Crystal record: Cu2IrZn (P4/mmm)

This crystal was built from Fe2IrZn (P4/mmm) by replacing Fe by Cu.

r2SCAN: meta-GGA DFT (our DFT code), gave the structure
HSE06: hybrid DFT (our DFT code), relaxed for itself
PBEsol: plane-wave DFT (our DFT code), relaxed for itself
SevenNet-0: machine-learned potential, relaxed for itself

Computing times, on virtual CPUs of a shared Intel Xeon server
Method | k-points | One run
r2SCAN (our DFT code) | 11×11×10 | 1.9 min on 1 CPU
PBEsol (our DFT code) | 11×11×10 | 76 s on 1 CPU
r2SCAN (our DFT code, second run) | 11×11×10 | 3.3 min on 1 CPU
HSE06 (our DFT code) | 9×9×8 | 78 s on 4 CPUs
RPA@PBEsol (VASP) | n/a | not given
SevenNet-0 | n/a | under 1 s on 1 CPU
One run is the wall time to compute the 4-atom cell from scratch, at fixed geometry with those k-points, plus any analysis of its bands, orbitals and charges, which differs between methods. The RPA's time for a cell covers about twenty starts of its program, on the primitive cell and several k-meshes, which count as one run.

The Fermi velocity is from interpolated bands, which at times puts it 10 to 20% too low. HSE06 tends to make a metal's bands too wide and its moments too large, so a GGA is often nearer to measurement. The density of states is a broadened average over interpolated bands, and can be 20% or more from the value at the Fermi level itself.

The crystal is tetragonal (P4/mmm). Its primitive cell in fractional coordinates:
a, b, c = 3.658, 3.658, 3.768 Å; α, β, γ = 90°, 90°, 90°
Cu 0 0.5 0.5
Cu 0.5 0 0.5
Zn 0.5 0.5 0
Ir 0 0 0

Property | r2SCAN | HSE06 | PBEsol | SevenNet-0
Formation energy (eV/atom) | −0.101 | −0.098 | −0.070 | −0.042
Volume per atom (Å³) | 12.60 | 12.85 | 12.46 | 13.02
Bulk modulus (GPa) | n/a | n/a | 204 | 161
Density of states at E_F (states/eV per atom) | 0.46 | 0.39 | 0.48 | n/a
Shear modulus (GPa) | n/a | n/a | 75 | 36
Debye temperature from elasticity (K) | n/a | n/a | 349 | 244
Highest phonon at Γ (cm⁻¹) | 239 | 234 | 244 | 227
Mean Fermi velocity (10⁵ m/s) | 5.4 | 5.9 | 5.2 | n/a

It has no band gap in r2SCAN, and the states at the Fermi level are mainly Ir d and Cu d. It has none in HSE06 either.

At 0 K, r2SCAN finds no imaginary vibration at the zone centre. The RPA's numerical error is about 5 meV per atom in a crystal with a clear gap and 15 in one without (40 in a magnetic metal), or at times three times that, so it doesn't resolve smaller differences. In RPA@PBEsol (VASP), at the r2SCAN geometry and so with some strain energy, this crystal's formation energy from the elements is −0.098 eV/atom.